Relaxed structures from a DFT study of As on S's site in CdS (F-43m)

They can include metastable forms and reference structures, such as a clean host or a free molecule. Learned potentials proposed many of the starting structures, and made any amorphous part.

A periodic cell (AsCd64S63, charge +1), relaxed in r2SCAN:
128
Lattice="-11.755 0 11.755 0 11.755 11.755 -11.755 11.755 0" pbc="T T T"
Cd -8.918 11.857 3.064
Cd -3.191 6.13 3.193
Cd -11.466 14.402 3.619
S -7.328 7.339 4.337
S -4.367 4.306 4.375
S -10.366 10.296 4.382
S -13.284 13.063 4.599
Cd -5.863 5.852 5.798
Cd -8.812 8.826 5.784
Cd -14.677 8.772 5.91
Cd -14.704 14.66 5.976
Cd -11.722 17.642 5.976
Cd -11.769 11.617 6.064
Cd -8.68 14.706 6.064
S -7.288 4.369 7.254
S -4.376 7.312 7.256
S -10.286 7.379 7.263
S -7.336 10.271 7.266
S -16.168 13.167 7.394
S -10.245 13.179 7.373
S -13.195 16.131 7.369
S -13.24 10.162 7.486
Cd -8.718 5.946 8.633
Cd -5.856 8.794 8.719
Cd -5.879 2.933 8.809
Cd -14.642 5.827 8.839
Cd -2.937 5.874 8.79
Cd -17.607 8.791 8.845
Cd -8.76 11.698 8.829
Cd -11.72 14.657 8.841
Cd -11.715 8.693 8.907
Cd -14.702 11.715 8.879
Cd -5.755 14.653 8.907
Cd -8.778 17.639 8.879
S -10.182 4.432 10.014
S -7.305 7.336 10.211
S -4.4 10.24 10.212
S -10.241 10.23 10.295
S -19.098 13.218 10.272
S -13.197 13.19 10.298
S -7.295 13.176 10.295
S -16.142 16.147 10.254
S -10.255 16.133 10.298
S -13.213 19.077 10.254
S -13.16 7.197 10.402
S -16.163 10.242 10.358
Cd -8.782 3.053 11.628
Cd -0.12 11.713 11.625
Cd -11.557 5.693 11.698
Cd -5.838 5.893 11.702
Cd -8.759 8.756 11.743
Cd -2.958 8.774 11.703
Cd -11.707 11.723 11.746
Cd -5.819 11.696 11.744
Cd -8.786 14.644 11.745
Cd -14.672 14.691 11.733
Cd -11.755 17.609 11.733
Cd -14.625 8.78 11.751
Cd -17.64 11.773 11.759
Cd -5.843 17.562 11.751
Cd -8.835 20.577 11.759
As -22.495 13.669 12.935
S -12.427 3.607 13.032
S -10.238 7.256 13.2
S -16.193 7.373 13.214
S -7.293 10.228 13.209
S -13.183 10.255 13.219
S -19.254 10.434 13.236
S -16.143 13.217 13.208
S -10.249 13.184 13.225
S -4.321 13.172 13.2
S -13.212 16.147 13.215
S -7.321 16.118 13.217
S -19.058 16.183 13.169
S -16.151 19.084 13.208
S -10.283 19.078 13.206
S -13.249 21.991 13.17
Cd -11.675 8.79 14.625
Cd -17.731 8.915 14.62
Cd -5.854 14.613 14.624
Cd -17.599 14.727 14.639
Cd -11.788 20.535 14.638
Cd -8.766 11.703 14.665
Cd -14.661 11.751 14.656
Cd -11.735 14.672 14.664
Cd -20.501 17.6 14.691
Cd -14.685 17.622 14.677
Cd -8.814 17.599 14.655
Cd -17.598 20.536 14.714
Cd -14.661 23.439 14.692
S -13.126 7.303 16.132
S -10.232 10.224 16.132
S -16.158 10.264 16.093
S -13.202 13.202 16.137
S -7.288 13.167 16.131
S -19.114 13.302 16.139
S -10.266 16.137 16.136
S -16.156 16.16 16.15
S -13.224 19.091 16.149
S -19.06 19.065 16.188
S -16.13 21.996 16.187
S -21.883 16.22 16.353
Cd -17.641 11.75 17.541
Cd -14.669 8.802 17.555
Cd -11.715 11.717 17.562
Cd -14.677 14.681 17.59
Cd -8.779 14.653 17.561
Cd -11.744 17.614 17.59
Cd -20.527 20.547 17.643
Cd -17.609 23.465 17.643
Cd -17.589 17.615 17.666
S -13.187 10.224 19.011
S -16.197 13.222 19.019
S -10.233 13.169 19.02
S -13.217 16.152 19.053
S -21.986 19.103 19.15
S -19.07 22.006 19.126
S -18.982 16.176 19.241
S -16.125 19.061 19.162
Cd -14.764 11.656 20.39
Cd -11.715 14.654 20.451
Cd -11.751 8.816 20.565
Cd -20.56 23.499 20.556
S -13.25 13.119 21.77
S -22.036 22.034 22.025
S -19.062 19.099 22.112
S -16.017 16.097 22.156
Cd -14.513 14.495 23.453

A periodic cell (AsCd64S63, charge +3), relaxed in r2SCAN:
128
Lattice="-11.755 0 11.755 0 11.755 11.755 -11.755 11.755 0" pbc="T T T"
Cd -5.856 8.741 2.899
Cd -3.196 6.105 3.243
Cd -8.472 11.402 3.242
Cd -11.936 15.017 3.611
S -4.372 4.288 4.415
S -7.316 7.285 4.407
S -10.301 10.249 4.419
S -13.219 13.145 4.496
Cd -5.893 11.694 5.827
Cd -5.869 5.77 5.872
Cd -8.821 8.739 5.867
Cd -14.668 8.838 5.879
Cd -2.919 8.766 5.861
Cd -17.621 11.764 5.883
Cd -11.69 11.723 5.98
Cd -14.679 14.64 5.997
Cd -8.732 14.676 5.989
Cd -11.692 17.739 6.061
S -4.408 7.28 7.309
S -7.355 10.23 7.316
S -7.327 4.282 7.353
S -10.307 7.287 7.36
S -13.185 10.251 7.383
S -16.145 13.172 7.404
S -10.237 13.218 7.384
S -13.179 16.154 7.361
Cd -8.522 6.071 8.56
Cd -3.125 11.593 8.604
Cd -8.844 0.026 8.816
Cd -17.626 8.841 8.826
Cd -5.869 8.764 8.784
Cd -8.769 11.72 8.831
Cd -5.866 14.673 8.806
Cd -14.659 17.643 8.815
Cd -11.725 8.806 8.853
Cd -14.64 11.725 8.853
Cd -17.558 14.65 8.875
Cd -11.72 14.69 8.854
S -13.199 7.278 10.278
S -7.32 7.301 10.332
S -4.441 10.221 10.265
S -16.119 10.254 10.305
S -10.26 10.268 10.294
S -19.068 13.189 10.343
S -13.19 13.213 10.297
S -7.327 13.216 10.279
S -16.116 16.161 10.3
S -10.256 16.17 10.287
S -13.199 19.114 10.283
S -10.469 3.902 10.523
Cd -3.062 14.56 11.596
Cd -11.694 5.943 11.729
Cd -14.629 8.81 11.743
Cd -2.837 8.902 11.736
Cd -5.884 11.724 11.726
Cd -8.816 14.676 11.742
Cd -19.958 15.024 11.711
Cd -11.744 17.625 11.743
Cd -5.924 17.611 11.718
Cd -8.877 20.57 11.719
Cd -8.787 8.841 11.761
Cd -17.525 11.741 11.781
Cd -11.722 11.755 11.764
Cd -14.632 14.694 11.768
Cd -17.406 17.757 11.772
As -10.928 2.618 12.402
S -12.786 3.849 13.007
S -16.122 7.289 13.167
S -10.255 7.323 13.215
S -19.061 10.237 13.171
S -13.196 10.269 13.219
S -7.322 10.27 13.23
S -16.111 13.224 13.241
S -10.261 13.212 13.226
S -4.419 13.201 13.208
S -13.201 16.175 13.232
S -7.347 16.152 13.207
S -10.281 19.101 13.213
S -13.131 22.184 13.169
S -16.034 19.222 13.263
S -18.864 16.377 13.378
Cd -5.916 14.661 14.647
Cd -11.769 20.594 14.605
Cd -11.722 8.836 14.675
Cd -14.664 11.722 14.706
Cd -8.796 11.746 14.682
Cd -2.942 11.753 14.659
Cd -17.487 14.7 14.747
Cd -11.749 14.677 14.67
Cd -8.815 17.622 14.663
Cd -14.636 17.666 14.702
Cd -17.578 20.62 14.716
Cd -8.758 6.004 14.753
S -16.159 10.22 16.129
S -10.254 10.263 16.146
S -19.094 13.271 16.13
S -10.274 16.153 16.131
S -13.185 19.166 16.147
S -13.138 7.294 16.16
S -13.215 13.213 16.151
S -7.329 13.205 16.157
S -16.112 16.228 16.189
S -19.047 19.185 16.213
S -16.116 22.085 16.184
S -21.893 16.304 16.334
Cd -11.757 17.623 17.545
Cd -11.76 11.714 17.578
Cd -14.69 14.678 17.605
Cd -8.849 14.652 17.567
Cd -17.602 17.676 17.648
Cd -20.529 20.641 17.674
S -13.209 10.226 19.048
S -16.24 13.223 18.997
S -13.241 16.209 19.037
S -10.288 13.187 19.05
S -19.048 16.203 19.127
S -16.147 19.154 19.108
S -21.97 19.202 19.196
S -19.079 22.101 19.152
Cd -11.928 14.557 20.363
Cd -14.718 17.638 20.522
Cd -20.536 17.641 20.597
Cd -23.493 20.642 20.637
S -13.487 13.16 21.746
S -16.169 16.187 22.015
S -19.095 19.142 22.052
S -22.066 22.154 22.105
Cd -11.911 11.962 23.306

A periodic cell (AsCd64S63, atomic moments summing to 0.6 μB), relaxed in r2SCAN:
128
Lattice="-11.755 0 11.755 0 11.755 11.755 -11.755 11.755 0" pbc="T T T"
Cd -2.922 0 2.921
Cd -2.956 5.894 2.945
Cd -11.757 8.82 2.937
Cd -5.864 8.798 2.95
Cd -8.799 11.718 2.973
S -4.403 4.396 4.408
S -7.34 7.329 4.413
S -10.28 10.239 4.442
S -13.179 13.243 4.364
Cd -5.878 0.003 5.873
Cd -5.873 5.867 5.878
Cd -0.01 5.896 5.897
Cd -14.69 8.819 5.875
Cd -8.802 8.796 5.892
Cd -2.941 8.81 5.875
Cd -5.861 11.741 5.892
Cd -11.74 11.755 5.864
Cd -14.679 14.684 5.862
S -7.344 4.397 7.348
S -10.296 7.345 7.345
S -4.408 7.336 7.345
S -13.225 10.298 7.339
S -16.162 13.227 7.346
S -10.285 13.223 7.347
S -13.225 16.15 7.343
S -7.344 10.276 7.352
Cd -8.804 5.9 8.79
Cd -2.944 5.866 8.81
Cd -17.634 8.818 8.819
Cd -11.757 8.828 8.808
Cd -5.877 8.811 8.812
Cd -0.017 8.789 8.793
Cd -2.964 11.739 8.789
Cd -14.692 11.758 8.819
Cd -8.813 11.755 8.813
Cd -17.646 14.684 8.828
Cd -11.749 14.694 8.818
Cd -8.811 17.631 8.818
S -10.313 4.456 10.235
S -7.346 7.344 10.285
S -13.234 7.363 10.277
S -16.172 10.298 10.286
S -10.284 10.284 10.284
S -4.415 10.274 10.281
S -19.146 13.243 10.328
S -13.222 13.224 10.287
S -7.344 13.22 10.285
S -16.167 16.151 10.284
S -10.283 16.161 10.287
S -13.232 19.081 10.278
Cd -8.831 3.08 11.746
Cd -11.764 5.905 11.746
Cd -5.861 5.892 11.745
Cd -2.957 8.793 11.739
Cd -0.028 11.71 11.706
Cd -20.57 8.818 11.755
Cd -14.701 8.828 11.753
Cd -8.814 8.821 11.753
Cd -17.648 11.756 11.771
Cd -11.754 11.756 11.755
Cd -5.873 11.756 11.752
Cd -14.692 14.694 11.759
Cd -8.814 14.694 11.753
Cd -11.753 17.634 11.756
Cd -5.877 17.63 11.752
S -13.258 4.443 13.203
S -16.161 7.343 13.215
S -10.283 7.348 13.225
S -19.076 10.249 13.235
S -13.225 10.285 13.225
S -7.343 10.285 13.224
As -22.045 13.168 13.217
S -16.163 13.223 13.224
S -10.284 13.222 13.224
S -4.405 13.223 13.224
S -19.067 16.196 13.244
S -13.222 16.16 13.225
S -7.347 16.16 13.223
S -16.166 19.095 13.233
S -10.285 19.097 13.225
S -13.254 22 13.209
Cd -11.739 3.078 14.699
Cd -8.802 5.904 14.703
Cd -11.755 8.821 14.694
Cd -5.868 8.828 14.695
Cd -14.696 11.755 14.696
Cd -8.816 11.756 14.692
Cd -17.634 14.68 14.71
Cd -11.756 14.693 14.694
Cd -5.878 14.694 14.688
Cd -14.693 17.63 14.696
Cd -8.818 17.633 14.691
S -13.223 7.343 16.161
S -16.157 10.275 16.164
S -10.284 10.285 16.165
S -19.068 13.203 16.196
S -13.224 13.22 16.164
S -7.347 13.224 16.161
S -22.01 16.207 16.21
S -16.163 16.162 16.165
S -10.286 16.16 16.162
S -19.088 19.117 16.173
S -13.227 19.096 16.163
S -16.151 22.053 16.163
Cd -8.812 8.827 17.639
Cd -11.757 11.755 17.635
Cd -20.548 14.679 17.636
Cd -14.696 14.694 17.631
Cd -8.821 14.694 17.629
Cd -17.627 17.635 17.636
Cd -11.759 17.632 17.629
S -13.228 10.273 19.092
S -16.167 13.227 19.097
S -10.284 13.223 19.102
S -19.095 16.163 19.106
S -13.23 16.163 19.096
S -22.028 19.095 19.098
S -16.161 19.108 19.102
S -19.097 22.052 19.11
Cd -8.83 11.754 20.583
Cd -17.629 14.694 20.571
Cd -11.776 14.68 20.566
Cd -14.695 17.635 20.568
S -13.265 13.201 21.997
S -16.163 16.163 22.038
S -19.098 19.096 22.04
S -22.047 21.988 21.999
Cd -14.692 14.68 23.491

A periodic cell (AsCd64S63, charge +2, atomic moments summing to 0.6 μB), relaxed in r2SCAN:
128
Lattice="-11.755 0 11.755 0 11.755 11.755 -11.755 11.755 0" pbc="T T T"
Cd -3.225 6.136 3.227
Cd -8.561 11.499 3.263
Cd -11.557 14.665 3.667
S -4.397 4.331 4.404
S -7.343 7.343 4.382
S -10.349 10.266 4.416
S -13.251 13.133 4.552
Cd -2.958 8.796 5.839
Cd -5.891 5.854 5.852
Cd -14.67 8.789 5.882
Cd -8.841 8.773 5.877
Cd -5.879 11.747 5.867
Cd -11.752 11.672 6.031
Cd -14.713 14.683 5.977
Cd -11.766 17.716 6.041
Cd -8.709 14.701 6.065
S -7.313 4.35 7.296
S -10.312 7.325 7.325
S -4.413 7.318 7.308
S -7.366 10.27 7.307
S -13.22 10.193 7.434
S -16.164 13.176 7.385
S -10.26 13.203 7.385
S -13.222 16.156 7.384
Cd -3.049 11.623 8.639
Cd -8.753 5.885 8.69
Cd -2.961 5.886 8.83
Cd -5.909 8.785 8.777
Cd -0.011 8.84 8.836
Cd -14.677 11.723 8.85
Cd -17.625 14.671 8.819
Cd -11.738 14.682 8.848
Cd -11.739 8.734 8.898
Cd -8.786 11.718 8.852
Cd -5.797 14.672 8.894
Cd -8.788 17.636 8.853
S -10.253 4.367 10.092
S -4.435 10.243 10.242
S -7.359 7.311 10.256
S -16.15 10.247 10.31
S -10.268 10.245 10.306
S -19.117 13.193 10.294
S -13.211 13.204 10.292
S -7.315 13.2 10.3
S -16.169 16.145 10.283
S -10.264 16.155 10.288
S -13.222 19.096 10.275
S -13.195 7.237 10.368
Cd -8.65 3.148 11.585
Cd -11.592 5.803 11.68
Cd -5.832 5.921 11.729
Cd -14.64 8.811 11.745
Cd -2.935 8.825 11.72
Cd -17.587 11.762 11.742
Cd -14.675 14.694 11.745
Cd -8.808 14.67 11.748
Cd -11.759 17.618 11.738
Cd -5.888 17.584 11.734
Cd -8.853 20.546 11.722
Cd -8.787 8.789 11.765
Cd -11.731 11.745 11.753
Cd -5.856 11.718 11.758
As -10.94 2.13 12.932
S -12.592 3.697 12.978
S -16.167 7.34 13.187
S -10.266 7.279 13.223
S -7.317 10.248 13.226
S -19.144 10.317 13.185
S -13.21 10.271 13.223
S -16.141 13.21 13.215
S -10.264 13.2 13.221
S -4.348 13.199 13.196
S -7.338 16.146 13.216
S -19.06 16.191 13.231
S -13.216 16.155 13.212
S -16.137 19.118 13.21
S -10.279 19.084 13.205
S -13.197 22.07 13.158
Cd -17.664 8.82 14.639
Cd -11.716 8.815 14.645
Cd -5.868 14.648 14.623
Cd -11.775 20.557 14.614
Cd -14.683 11.741 14.693
Cd -8.795 11.731 14.679
Cd -17.573 14.7 14.664
Cd -11.746 14.677 14.665
Cd -14.678 17.636 14.668
Cd -8.816 17.619 14.678
Cd -20.501 17.666 14.712
Cd -17.586 20.574 14.71
Cd -14.656 23.484 14.668
S -10.251 10.235 16.135
S -16.19 10.264 16.127
S -13.212 13.206 16.142
S -7.296 13.189 16.124
S -10.274 16.145 16.134
S -16.148 16.172 16.141
S -13.213 19.117 16.124
S -13.161 7.321 16.154
S -19.1 13.294 16.174
S -19.04 19.104 16.188
S -16.103 22.037 16.165
S -21.868 16.328 16.417
Cd -11.743 11.713 17.571
Cd -14.685 14.685 17.588
Cd -8.788 14.665 17.557
Cd -17.585 17.623 17.649
Cd -11.753 17.628 17.564
Cd -20.536 20.564 17.634
Cd -17.603 23.489 17.614
S -13.208 10.223 19.025
S -16.194 13.24 19.043
S -10.243 13.173 19.014
S -13.225 16.172 19.039
S -16.119 19.081 19.124
S -19.061 22.027 19.098
S -18.995 16.186 19.206
S -21.989 19.153 19.172
Cd -11.762 14.632 20.406
Cd -8.811 11.733 20.521
Cd -14.657 17.598 20.563
Cd -17.607 20.554 20.56
S -13.305 13.137 21.746
S -22.035 22.07 22.038
S -16.075 16.147 22.104
S -19.068 19.111 22.064
Cd -11.867 11.791 23.319
Cd -14.635 14.511 23.367

A periodic cell (AsCd64S63, charge +5), relaxed in r2SCAN:
128
Lattice="-11.755 0 11.755 0 11.755 11.755 -11.755 11.755 0" pbc="T T T"
Cd -5.88 8.773 2.927
Cd -3.245 6.157 3.247
Cd -8.473 11.386 3.293
Cd -0.329 3.257 3.512
S -4.398 4.316 4.414
S -7.342 7.306 4.42
S -10.334 10.242 4.424
S -13.281 13.138 4.445
Cd -5.879 5.817 5.883
Cd -8.835 8.767 5.887
Cd -2.922 8.766 5.885
Cd -5.869 11.713 5.89
Cd -11.739 11.734 5.95
Cd -14.713 14.644 5.979
Cd -8.809 14.655 5.957
Cd -11.717 17.629 5.984
S -4.408 7.298 7.349
S -13.24 10.262 7.334
S -16.161 13.14 7.349
S -7.347 4.314 7.363
S -10.344 7.306 7.359
S -7.343 10.23 7.354
S -10.287 13.203 7.368
S -13.21 16.128 7.355
Cd -8.521 6.146 8.523
Cd -3.247 11.41 8.509
Cd -5.876 8.763 8.835
Cd -11.76 8.868 8.812
Cd -14.671 11.718 8.844
Cd -8.81 11.723 8.815
Cd -17.531 14.644 8.795
Cd -5.95 14.67 8.81
Cd -14.683 17.602 8.83
Cd -11.72 20.445 8.795
Cd -11.748 14.671 8.857
Cd -8.791 17.592 8.851
S -13.292 7.377 10.223
S -19.066 13.137 10.224
S -4.405 10.234 10.348
S -16.183 10.264 10.273
S -10.29 10.273 10.288
S -13.224 13.197 10.29
S -7.363 13.203 10.286
S -16.159 16.128 10.301
S -10.277 16.145 10.29
S -13.212 19.075 10.299
S -7.343 7.295 10.356
S -10.522 4.136 10.521
Cd -8.237 3.263 11.412
Cd -0.338 11.161 11.412
Cd -11.766 6.229 11.729
Cd -8.806 8.871 11.748
Cd -5.956 11.721 11.745
Cd -3.313 14.696 11.74
Cd -14.705 8.869 11.755
Cd -17.57 11.733 11.775
Cd -11.75 11.76 11.764
Cd -14.659 14.67 11.766
Cd -8.841 14.668 11.758
Cd -17.529 17.628 11.795
Cd -11.754 17.578 11.76
Cd -5.956 17.617 11.753
Cd -14.717 20.445 11.79
Cd -8.824 20.484 11.772
As -11.538 2.695 11.953
S -12.968 4.13 12.978
S -16.162 7.313 13.174
S -19.099 10.248 13.183
S -13.226 10.274 13.222
S -7.343 10.259 13.248
S -16.15 13.203 13.225
S -10.28 13.2 13.233
S -4.478 13.175 13.247
S -13.223 16.143 13.235
S -7.366 16.142 13.218
S -10.292 19.061 13.22
S -10.257 7.388 13.251
S -19.065 16.196 13.299
S -16.158 19.073 13.297
S -13.285 21.985 13.289
Cd -8.804 5.947 14.705
Cd -11.764 8.87 14.702
Cd -14.701 11.723 14.701
Cd -8.823 11.744 14.688
Cd -3.024 11.733 14.701
Cd -17.563 14.652 14.704
Cd -11.755 14.668 14.673
Cd -5.958 14.682 14.695
Cd -14.663 17.589 14.721
Cd -8.819 17.61 14.695
Cd -11.741 20.483 14.688
Cd -17.64 20.566 14.717
S -13.229 13.203 16.149
S -10.295 16.141 16.149
S -13.156 7.298 16.171
S -16.16 10.231 16.171
S -10.263 10.257 16.165
S -19.086 13.239 16.186
S -7.344 13.185 16.164
S -21.964 16.199 16.205
S -16.177 16.157 16.167
S -19.092 19.093 16.172
S -13.235 19.1 16.166
S -16.169 22.018 16.168
Cd -8.812 14.682 17.549
Cd -11.768 11.719 17.55
Cd -14.707 14.668 17.561
Cd -17.637 17.624 17.63
Cd -11.76 17.617 17.558
Cd -20.549 20.565 17.624
Cd -14.704 20.56 17.627
Cd -17.644 23.475 17.619
S -10.26 13.171 19.025
S -13.294 16.205 19.042
S -13.161 10.237 19.108
S -16.165 13.242 19.105
S -19.098 16.159 19.094
S -21.968 19.075 19.108
S -16.192 19.112 19.074
S -19.095 22.017 19.092
Cd -11.762 14.699 20.181
Cd -8.807 11.732 20.48
Cd -14.75 17.667 20.516
Cd -17.64 20.56 20.562
S -16.222 16.207 21.975
S -19.101 19.102 22.032
S -21.972 21.984 21.976
S -12.979 13.442 22.274

A periodic cell (AsCd64S63, charge +4, atomic moments summing to 0.5 μB), relaxed in r2SCAN:
128
Lattice="-11.755 0 11.755 0 11.755 11.755 -11.755 11.755 0" pbc="T T T"
Cd -5.875 2.969 2.926
Cd -0.356 3.327 3.275
Cd -5.559 8.519 3.267
Cd -8.466 11.463 3.59
S -4.436 4.442 4.419
S -7.433 7.388 4.404
S -13.248 13.223 4.42
S -10.367 10.253 4.463
Cd -2.998 2.931 5.893
Cd -5.954 5.897 5.875
Cd -14.695 8.845 5.872
Cd -2.944 8.826 5.897
Cd -11.771 11.814 5.947
Cd -8.848 8.828 5.979
Cd -5.806 11.803 6.024
Cd -8.831 14.744 5.96
S -7.446 4.431 7.35
S -4.45 7.35 7.331
S -13.241 10.315 7.341
S -13.258 16.172 7.327
S -10.353 7.389 7.354
S -7.354 10.319 7.356
S -16.206 13.196 7.367
S -10.284 13.252 7.364
Cd -5.588 3.302 8.511
Cd -0.096 8.691 8.653
Cd -14.701 5.899 8.807
Cd -2.934 5.921 8.805
Cd -8.844 6.02 8.788
Cd -5.87 8.849 8.822
Cd -11.784 8.883 8.837
Cd -14.649 11.779 8.83
Cd -8.824 11.788 8.846
Cd -11.765 14.743 8.809
Cd -5.896 14.725 8.848
Cd -8.814 17.62 8.806
S -10.366 4.496 10.214
S -16.166 10.267 10.235
S -13.246 7.38 10.267
S -7.35 7.378 10.297
S -10.291 10.311 10.287
S -4.402 10.318 10.288
S -13.213 13.249 10.28
S -7.351 13.246 10.289
S -16.168 16.209 10.342
S -10.285 16.181 10.279
S -13.241 19.123 10.294
S -19.465 13.063 10.565
Cd -8.467 3.666 11.449
Cd -0.265 11.433 11.391
Cd -8.951 20.392 11.6
Cd -14.65 8.863 11.747
Cd -17.368 11.793 11.721
Cd -5.9 11.775 11.748
Cd -14.621 14.732 11.748
Cd -8.834 14.697 11.748
Cd -2.986 14.69 11.744
Cd -11.774 17.619 11.731
Cd -5.903 17.592 11.738
Cd -11.77 5.997 11.76
Cd -5.785 6.066 11.78
Cd -8.815 8.881 11.758
Cd -2.95 8.855 11.753
Cd -11.735 11.791 11.756
As -20.746 12.364 12.273
S -19.489 10.648 12.983
S -13.246 4.449 13.162
S -16.187 7.378 13.16
S -10.278 7.388 13.219
S -13.208 10.304 13.218
S -7.342 10.311 13.227
S -4.425 13.245 13.211
S -16.117 13.263 13.233
S -10.294 13.252 13.23
S -13.224 16.198 13.239
S -7.356 16.164 13.215
S -10.302 19.092 13.22
S -13.195 22.079 13.243
S -18.974 16.3 13.31
S -16.104 19.187 13.286
Cd -14.738 5.899 14.663
Cd -8.816 6.001 14.716
Cd -11.766 8.829 14.708
Cd -5.877 8.885 14.71
Cd -14.623 11.771 14.693
Cd -8.832 11.771 14.666
Cd -2.976 11.799 14.661
Cd -17.545 14.722 14.705
Cd -11.751 14.721 14.686
Cd -8.829 17.602 14.658
Cd -14.67 17.662 14.72
Cd -11.775 20.533 14.666
S -13.259 7.346 16.148
S -7.35 13.245 16.126
S -10.284 10.297 16.151
S -16.17 10.366 16.18
S -13.229 13.266 16.16
S -21.988 16.193 16.156
S -16.141 16.197 16.172
S -10.299 16.201 16.159
S -19.063 19.138 16.171
S -13.217 19.138 16.175
S -16.132 22.081 16.159
S -18.996 13.328 16.264
Cd -8.834 14.691 17.542
Cd -11.774 5.902 17.635
Cd -8.81 8.838 17.593
Cd -11.78 11.755 17.572
Cd -5.9 11.776 17.553
Cd -14.673 14.74 17.63
Cd -17.617 17.656 17.631
Cd -11.769 17.651 17.623
S -10.309 13.257 19.038
S -13.243 10.321 19.083
S -16.12 13.307 19.147
S -19.073 16.194 19.104
S -13.22 16.2 19.103
S -22.002 19.08 19.051
S -16.142 19.117 19.083
S -19.064 22.049 19.064
Cd -8.943 11.654 20.333
Cd -11.77 14.697 20.495
Cd -17.636 20.546 20.514
Cd -14.712 11.778 20.56
S -22.069 21.923 21.868
S -13.203 13.273 22.029
S -16.149 16.186 22.036
S -19.072 19.101 22.015

A periodic cell (AsCd27S26, charge +1), relaxed in r2SCAN:
54
Lattice="-8.8163 0 8.8163 0 8.8163 8.8163 -8.8163 8.8163 0" pbc="T T T"
Cd -2.942 5.887 2.955
Cd -5.866 8.793 2.972
S -4.395 4.374 4.41
S -7.345 7.311 4.43
S -10.242 10.284 4.372
Cd -11.752 5.879 5.877
Cd -5.844 5.884 5.868
Cd -0.026 5.883 5.882
Cd -8.795 8.813 5.883
Cd -11.755 11.74 5.878
Cd -5.853 11.741 5.888
S -7.37 4.436 7.312
S -4.402 7.338 7.349
S -10.294 7.363 7.34
S -7.341 10.28 7.347
S -10.289 13.189 7.341
S -13.262 10.285 7.384
Cd -5.875 3.077 8.794
Cd -14.691 5.877 8.815
Cd -8.821 5.905 8.809
Cd -2.928 5.882 8.794
Cd -11.751 8.817 8.836
Cd -5.877 8.821 8.816
Cd -0.011 8.796 8.784
Cd -8.806 11.751 8.822
S -10.302 4.424 10.267
S -13.211 7.324 10.289
S -7.344 7.343 10.284
As -16.159 10.246 10.281
S -10.282 10.282 10.288
S -4.405 10.28 10.283
S -13.199 13.243 10.304
S -7.346 13.222 10.284
S -10.297 16.137 10.28
Cd -2.936 8.816 11.734
Cd -5.885 11.753 11.744
Cd -8.819 3.078 11.783
Cd -5.867 5.907 11.759
Cd -8.813 8.821 11.751
Cd -11.751 11.743 11.766
Cd -8.817 14.692 11.755
S -10.284 7.34 13.222
S -13.205 10.272 13.238
S -7.349 10.282 13.222
S -10.288 13.223 13.223
S -13.208 16.18 13.232
S -16.129 13.248 13.26
Cd -11.753 8.821 14.693
Cd -5.893 8.814 14.685
Cd -8.831 11.746 14.685
S -10.296 10.273 16.146
S -16.161 16.13 16.141
S -13.217 13.226 16.163
Cd -11.756 11.745 17.619
